Relaxed structures: Y2Ti2GeSi

In Y2Ti2GeSi, one Ge atom in 4 was replaced by Al, Ga or Sn. All runs used one cell of 24 atoms, in which the atoms and the lattice relaxed.

Y2Ti2GeSi (P4mm), relaxed in LDA (GPAW):
{"group": "P4mm", "cell": {"a": 3.958, "c": 7.485}, "sites": [["Ge", "1a", 0, 0, 0.2425], ["Si", "1b", 0.5, 0.5, 0.7607], ["Ti", "2c", 0, 0.5, 0.9964], ["Y", "1a", 0, 0, 0.6575], ["Y", "1b", 0.5, 0.5, 0.3466]]}

Y2Ti2GeSi (P4mm), relaxed in LAK (VASP):
{"group": "P4mm", "cell": {"a": 4.088, "c": 7.633}, "sites": [["Ge", "1a", 0, 0, 0.2403], ["Si", "1b", 0.5, 0.5, 0.763], ["Ti", "2c", 0, 0.5, 0.9959], ["Y", "1a", 0, 0, 0.6573], ["Y", "1b", 0.5, 0.5, 0.3476]]}

Al substituting for Ge in Y2Ti2GeSi (P4mm), 1 in 4, relaxed in LDA (GPAW):
{"group": "I4mm", "cell": {"a": 7.937, "c": 15.021}, "sites": [["Al", "2a", 0, 0, 0.3778], ["Ge", "2a", 0, 0, 0.8806], ["Ge", "4b", 0, 0.5, 0.3784], ["Si", "8c", 0.2494, 0.2494, 0.6197], ["Ti", "8d", 0, 0.2503, 0.0027], ["Ti", "8d", 0, 0.2519, 0.5015], ["Y", "2a", 0, 0, 0.1695], ["Y", "2a", 0, 0, 0.6702], ["Y", "4b", 0, 0.5, 0.1718], ["Y", "8c", 0.2459, 0.2459, 0.8265]]}

Ga substituting for Ge in Y2Ti2GeSi (P4mm), 1 in 4, relaxed in LDA (GPAW):
{"group": "I4mm", "cell": {"a": 7.92, "c": 14.999}, "sites": [["Ga", "2a", 0, 0, 0.3775], ["Ge", "2a", 0, 0, 0.8794], ["Ge", "4b", 0, 0.5, 0.3786], ["Si", "8c", 0.2495, 0.2495, 0.6197], ["Ti", "8d", 0, 0.2501, 0.0022], ["Ti", "8d", 0, 0.2504, 0.5013], ["Y", "2a", 0, 0, 0.1711], ["Y", "2a", 0, 0, 0.6714], ["Y", "4b", 0, 0.5, 0.1713], ["Y", "8c", 0.2488, 0.2488, 0.8269]]}

Sn substituting for Ge in Y2Ti2GeSi (P4mm), 1 in 4, relaxed in LDA (GPAW):
{"group": "I4mm", "cell": {"a": 7.967, "c": 15.035}, "sites": [["Ge", "2a", 0, 0, 0.8813], ["Ge", "4b", 0, 0.5, 0.3792], ["Si", "8c", 0.2498, 0.2498, 0.1196], ["Sn", "2a", 0, 0, 0.374], ["Ti", "8d", 0, 0.2499, 0.0025], ["Ti", "8d", 0, 0.2546, 0.5042], ["Y", "2a", 0, 0, 0.1677], ["Y", "2a", 0, 0, 0.669], ["Y", "4b", 0, 0.5, 0.1714], ["Y", "8c", 0.243, 0.243, 0.8254]]}

Sn substituting for Ge in Y2Ti2GeSi (P4mm), 1 in 4, relaxed in LAK (VASP):
{"group": "I4mm", "cell": {"a": 8.245, "c": 15.332}, "sites": [["Ge", "2a", 0, 0, 0.8825], ["Ge", "4b", 0, 0.5, 0.3806], ["Si", "8c", 0.2498, 0.2498, 0.1179], ["Sn", "2a", 0, 0, 0.3747], ["Ti", "8d", 0, 0.25, 0.0033], ["Ti", "8d", 0, 0.2541, 0.5047], ["Y", "2a", 0, 0, 0.1673], ["Y", "2a", 0, 0, 0.6693], ["Y", "4b", 0, 0.5, 0.1714], ["Y", "8c", 0.2428, 0.2428, 0.8248]]}
